Computed properties of Ti3S2Se2Te2 (C2/m)

This crystal was derived from Hf3S2Se2Te2 (C2/m; itself made from HfS2 by substitution) by replacing Hf by Ti.

Method
We optimised the atoms and lattice with plane-wave rev-vdW-DF2 in VASP, keeping the symmetry. We then ran r2SCAN+rVV10 (VASP) on the result.

Computing times, on virtual CPUs of a shared server
Method | k-points | One run
rev-vdW-DF2 (VASP) | 9×9×4 | 3.1 min on 8 CPUs
r2SCAN+rVV10 (VASP) | 9×9×4 | 7.6 min on 6 CPUs
One run is the wall time to compute the 9-atom cell from scratch, at fixed geometry with those k-points, plus any analysis of its bands, orbitals and charges, which differs between methods.

The density of states is a broadened average over interpolated bands, and can be 20% or more from the value at the Fermi level itself. The formation energy's elemental references include the S8 molecule.

Structure
data_Ti3S2Se2Te2
_symmetry_space_group_name_H-M 'C2/m'
_symmetry_Int_Tables_number 12
_cell_length_a 13.925
_cell_length_b 3.532
_cell_length_c 9.1
_cell_angle_alpha 90
_cell_angle_beta 111.19
_cell_angle_gamma 90
loop_
_atom_site_label
_atom_site_fract_x
_atom_site_fract_y
_atom_site_fract_z
S1 0.3555 0 0.4916
Se1 0.024 0 0.8125
Te1 0.7119 0 0.1427
Ti1 0.1688 0 0.3485
Ti2 0 0.5 0

Properties
Property | Method and value
Formation energy (eV/atom) | rev-vdW-DF2 gives −1.105
Volume per atom (Å³) | rev-vdW-DF2 gives 23.19
Density of states at E_F (states/eV per atom) | rev-vdW-DF2 gives 0.37, r2SCAN+rVV10 gives 0.27

It has no band gap in rev-vdW-DF2, and the states at the Fermi level are mainly Ti d.